Relaxed structures: Ca2MgWO6

Films of Ca2MgWO6 with (010) faces were cut to different thicknesses. Each has the bulk's composition, and bare surfaces. The in-plane lattice was held at the bulk's, and all atoms relaxed.

Ca2MgWO6 (P21/c), relaxed in HSE06:
{"group": "P2_1/c", "cell": {"a": 5.404, "b": 5.555, "c": 9.401, "beta": 124.96}, "sites": [["Ca", "4e", 0.2364, 0.5499, 0.2478], ["Mg", "2a", 0, 0, 0], ["O", "4e", 0.1722, 0.695, 0.9569], ["O", "4e", 0.2593, 0.2179, 0.951], ["O", "4e", 0.3486, 0.5279, 0.7606], ["W", "2d", 0.5, 0, 0.5]]}

Ca2MgWO6 (P21/c), relaxed in r2SCAN+D3(BJ)-ATM:
{"group": "P2_1/c", "cell": {"a": 5.388, "b": 5.541, "c": 9.371, "beta": 124.94}, "sites": [["Ca", "4e", 0.2363, 0.551, 0.2479], ["Mg", "2a", 0, 0, 0], ["O", "4e", 0.1693, 0.6953, 0.9562], ["O", "4e", 0.259, 0.2156, 0.951], ["O", "4e", 0.348, 0.5274, 0.7592], ["W", "2d", 0.5, 0, 0.5]]}

The (010) surface of Ca2MgWO6 (P21/c), 5.6 Å film, relaxed in HSE06:
20
Lattice="5.4038 0.0017 0 -0.0192 7.7048 0 0 0 18.1684" pbc="T T F"
O 1.458 0.023 6.559
O 0.921 3.697 6.952
Ca 0.239 5.686 7.149
Ca 5.343 1.863 7.463
O 3.061 1.865 7.684
W 2.563 0.07 7.972
Mg 2.451 3.771 8.092
O 4.389 7.41 8.088
O 2.238 5.926 8.263
O 4.269 4.369 8.757
O 1.576 0.516 9.412
O 4.95 2.074 9.906
O 1.696 3.557 10.08
Mg 5.144 7.624 10.076
W 5.256 3.923 10.197
O 0.349 5.717 10.484
Ca 2.631 5.714 10.705
Ca 2.95 1.835 11.019
O 3.613 7.55 11.216
O 4.151 3.876 11.61

The (010) surface of Ca2MgWO6 (P21/c), 5.6 Å film, relaxed in PBEsol:
20
Lattice="5.3811 0 0 -0.0216 7.6832 0 0 0 18.1684" pbc="T T F"
O 1.45 0.008 6.554
O 0.899 3.676 6.976
Ca 0.244 5.671 7.147
Ca 5.335 1.828 7.476
O 3.07 1.869 7.654
W 2.557 0.074 7.981
Mg 2.444 3.754 8.104
O 4.382 7.367 8.086
O 2.191 5.908 8.306
O 4.236 4.419 8.76
O 1.556 0.578 9.409
O 4.892 2.066 9.862
O 1.702 3.526 10.083
Mg 5.124 7.596 10.065
W 5.237 3.915 10.187
O 0.369 5.71 10.514
Ca 2.633 5.67 10.692
Ca 2.946 1.83 11.022
O 3.579 7.518 11.192
O 4.13 3.849 11.615

The (010) surface of Ca2MgWO6 (P21/c), 5.6 Å film, relaxed in r2SCAN:
20
Lattice="5.4018 0.0008 0 -0.0205 7.7022 0 0 0 18.1684" pbc="T T F"
O 1.451 0.022 6.564
O 0.923 3.692 6.948
Ca 0.234 5.685 7.139
Ca 5.348 1.853 7.467
O 3.063 1.872 7.683
W 2.564 0.071 7.984
Mg 2.453 3.772 8.09
O 4.392 7.399 8.102
O 2.222 5.916 8.279
O 4.267 4.382 8.739
O 1.576 0.53 9.429
O 4.934 2.066 9.89
O 1.702 3.548 10.067
Mg 5.144 7.624 10.078
W 5.254 3.922 10.185
O 0.352 5.722 10.485
Ca 2.637 5.704 10.701
Ca 2.945 1.834 11.03
O 3.613 7.543 11.22
O 4.141 3.874 11.604

The (010) surface of Ca2MgWO6 (P21/c), 8.3 Å film, relaxed in HSE06:
30
Lattice="5.4038 0.0017 0 -0.0192 7.7048 0 0 0 20.9443" pbc="T T F"
O 0.849 3.795 6.698
O 1.204 0.151 6.771
O 3.154 1.837 7.416
Ca 0.142 5.696 7.354
Mg 2.529 3.804 7.626
Ca 0.007 2.09 7.676
O 2.512 5.921 7.768
W 2.613 0.137 7.901
O 4.354 7.485 8.555
O 4.342 4.124 8.885
O 1.568 3.544 9.426
O 1.772 0.403 9.461
Ca 2.745 5.578 10.088
O 4.968 1.995 10.421
Mg 0 0 10.472
W -0.01 3.852 10.472
O 0.417 5.711 10.524
Ca 2.64 2.128 10.856
O 3.817 4.162 11.519
O 3.612 7.303 11.484
O 1.043 3.583 12.06
O 1.03 0.221 12.389
W 2.771 7.569 13.043
O 2.873 1.785 13.177
Mg 2.855 3.903 13.319
Ca 5.377 5.616 13.269
O 2.23 5.87 13.529
Ca 5.242 2.01 13.59
O 4.535 3.912 14.246
O 4.181 7.556 14.173

The (010) surface of Ca2MgWO6 (P21/c), 8.3 Å film, relaxed in PBEsol:
30
Lattice="5.3811 0 0 -0.0216 7.6832 0 0 0 20.9443" pbc="T T F"
O 0.828 3.769 6.721
O 1.149 0.151 6.802
O 3.167 1.823 7.38
Ca 0.141 5.675 7.376
Mg 2.539 3.783 7.61
Ca 0.014 2.079 7.737
O 2.495 5.892 7.749
W 2.6 0.137 7.904
O 4.33 7.438 8.602
O 4.32 4.12 8.867
O 1.572 3.515 9.419
O 1.762 0.43 9.472
Ca 2.746 5.564 10.062
O 4.918 1.982 10.42
Mg 0 0 10.472
W -0.011 3.842 10.472
O 0.442 5.701 10.524
Ca 2.613 2.119 10.882
O 3.788 4.168 11.525
O 3.598 7.254 11.473
O 1.039 3.563 12.077
O 1.029 0.245 12.342
W 2.76 7.546 13.041
O 2.865 1.791 13.195
Ca 5.345 5.605 13.207
Mg 2.821 3.9 13.334
Ca 5.219 2.008 13.568
O 2.192 5.86 13.565
O 4.21 7.532 14.143
O 4.532 3.914 14.223

The (010) surface of Ca2MgWO6 (P21/c), 8.3 Å film, relaxed in r2SCAN:
30
Lattice="5.4018 0.0008 0 -0.0205 7.7022 0 0 0 20.9443" pbc="T T F"
O 0.84 3.781 6.711
O 1.169 0.151 6.787
O 3.161 1.831 7.4
Ca 0.127 5.689 7.361
Mg 2.537 3.796 7.616
Ca 0.01 2.082 7.723
O 2.515 5.909 7.743
W 2.607 0.134 7.897
O 4.343 7.47 8.595
O 4.334 4.123 8.874
O 1.571 3.533 9.417
O 1.763 0.407 9.463
Ca 2.754 5.586 10.075
O 4.954 1.988 10.422
Mg 0 0 10.472
W -0.01 3.851 10.472
O 0.427 5.715 10.522
Ca 2.628 2.117 10.869
O 3.81 4.17 11.527
O 3.618 7.296 11.481
O 1.047 3.58 12.07
O 1.038 0.233 12.349
W 2.774 7.569 13.047
O 2.867 1.794 13.201
Ca 5.371 5.621 13.221
Mg 2.844 3.907 13.329
O 2.221 5.872 13.545
Ca 5.255 2.014 13.584
O 4.541 3.922 14.233
O 4.213 7.552 14.157

The (010) surface of Ca2MgWO6 (P21/c), 11.1 Å film, relaxed in HSE06:
40
Lattice="5.4038 0.0017 0 -0.0192 7.7048 0 0 0 23.7203" pbc="T T F"
O 1.346 0.08 6.639
O 0.913 3.78 6.726
Ca 0.205 5.685 7.346
O 3.14 1.851 7.468
Ca 0.027 2.015 7.518
Mg 2.539 3.803 7.762
W 2.633 0.114 7.897
O 2.469 5.903 7.97
O 4.422 7.502 8.39
O 4.346 4.101 8.858
O 1.725 0.424 9.404
O 1.56 3.519 9.526
Ca 2.635 5.659 10.339
O 4.89 1.967 10.362
W 5.32 3.781 10.41
Mg 5.279 7.701 10.372
O 0.335 5.699 10.503
Ca 2.594 1.984 10.943
O 3.817 4.129 11.571
O 3.65 7.369 11.623
O 1.124 0.276 12.15
O 0.957 3.516 12.097
Ca 5.286 5.838 12.778
O 3.046 1.847 13.217
Mg 2.587 3.848 13.348
W 2.609 7.633 13.31
Ca 5.347 1.807 13.382
O 2.179 5.818 13.359
O 4.253 7.372 14.194
O 4.417 4.277 14.316
O 1.654 0.248 14.862
O 1.73 3.649 15.33
O 5.181 2.051 15.751
W 5.325 3.967 15.823
Mg 5.232 7.656 15.958
Ca 2.719 5.868 16.203
O 0.428 5.703 16.252
Ca 2.917 1.833 16.374
O 3.606 7.633 16.994
O 4.038 3.933 17.081

The (010) surface of Ca2MgWO6 (P21/c), 11.1 Å film, relaxed in PBEsol:
40
Lattice="5.3811 0 0 -0.0216 7.6832 0 0 0 23.7203" pbc="T T F"
O 1.267 0.1 6.679
O 0.872 3.753 6.746
O 3.149 1.844 7.44
Ca 0.187 5.668 7.352
Ca 0.027 2.014 7.626
Mg 2.54 3.788 7.726
W 2.611 0.118 7.899
O 2.445 5.873 7.921
O 4.39 7.45 8.451
O 4.325 4.126 8.857
O 1.72 0.432 9.427
O 1.57 3.495 9.506
O 4.851 1.957 10.323
Ca 2.668 5.633 10.269
W 5.312 3.776 10.425
Mg 5.263 7.678 10.38
O 0.381 5.688 10.521
Ca 2.596 1.989 10.942
O 3.788 4.135 11.573
O 3.635 7.314 11.618
O 1.108 0.294 12.147
O 0.956 3.472 12.103
Ca 5.275 5.83 12.778
O 3.083 1.846 13.199
Mg 2.583 3.836 13.34
W 2.61 7.618 13.295
O 2.149 5.798 13.398
Ca 5.369 1.791 13.451
O 4.25 7.336 14.214
O 4.4 4.274 14.293
O 1.645 0.285 14.863
O 1.71 3.609 15.269
O 5.146 2.032 15.799
W 5.291 3.959 15.821
Mg 5.22 7.63 15.994
Ca 2.706 5.856 16.094
O 0.447 5.686 16.28
Ca 2.888 1.826 16.368
O 3.947 3.942 17.042
O 3.552 7.595 16.975

The (010) surface of Ca2MgWO6 (P21/c), 11.1 Å film, relaxed in r2SCAN:
40
Lattice="5.4018 0.0008 0 -0.0205 7.7022 0 0 0 23.7203" pbc="T T F"
O 1.29 0.099 6.667
O 0.89 3.767 6.735
Ca 0.179 5.682 7.346
O 3.145 1.85 7.458
Ca 0.026 2.019 7.603
Mg 2.542 3.8 7.732
W 2.621 0.114 7.895
O 2.466 5.89 7.92
O 4.404 7.483 8.447
O 4.339 4.119 8.858
O 1.723 0.415 9.419
O 1.57 3.511 9.504
O 4.89 1.963 10.338
Ca 2.671 5.657 10.288
W 5.332 3.786 10.419
Mg 5.286 7.698 10.38
O 0.365 5.702 10.51
Ca 2.607 1.988 10.934
O 3.812 4.137 11.573
O 3.657 7.352 11.621
O 1.121 0.285 12.147
O 0.966 3.501 12.099
Ca 5.298 5.839 12.786
O 3.076 1.851 13.21
Mg 2.595 3.847 13.34
W 2.62 7.637 13.301
Ca 5.382 1.806 13.433
O 2.178 5.814 13.382
O 4.26 7.362 14.216
O 4.414 4.266 14.301
O 1.649 0.268 14.862
O 1.713 3.631 15.273
O 5.177 2.039 15.8
W 5.311 3.966 15.825
Mg 5.233 7.652 15.988
Ca 2.716 5.87 16.118
O 0.434 5.7 16.262
Ca 2.89 1.831 16.375
O 3.581 7.619 16.986
O 3.98 3.95 17.053

The (010) surface of Ca2MgWO6 (P21/c), 11.1 Å film, relaxed in r2SCAN+D3(BJ)-ATM:
40
Lattice="5.3877 0.0005 0 -0.0209 7.6812 0 0 0 23.7203" pbc="T T F"
O 1.265 0.101 6.684
O 0.878 3.754 6.743
Ca 0.166 5.665 7.356
O 3.139 1.842 7.454
Ca 0.024 2.014 7.634
Mg 2.535 3.789 7.728
W 2.61 0.113 7.898
O 2.465 5.87 7.904
O 4.386 7.458 8.475
O 4.325 4.112 8.866
O 1.719 0.411 9.425
O 1.569 3.499 9.502
O 4.878 1.957 10.338
Ca 2.676 5.645 10.276
W 5.323 3.778 10.424
Mg 5.276 7.678 10.388
O 0.374 5.688 10.513
Ca 2.605 1.983 10.933
O 3.802 4.13 11.575
O 3.651 7.33 11.621
O 1.119 0.289 12.146
O 0.968 3.489 12.099
Ca 5.288 5.823 12.787
O 3.078 1.848 13.207
Mg 2.593 3.837 13.332
W 2.618 7.618 13.296
Ca 5.381 1.805 13.444
O 2.174 5.797 13.382
O 4.252 7.34 14.219
O 4.403 4.252 14.296
O 1.642 0.271 14.854
O 1.702 3.618 15.245
O 5.17 2.03 15.816
W 5.293 3.954 15.823
Mg 5.219 7.63 15.992
Ca 2.707 5.855 16.086
O 0.435 5.683 16.266
Ca 2.87 1.825 16.365
O 3.949 3.942 17.036
O 3.561 7.595 16.977
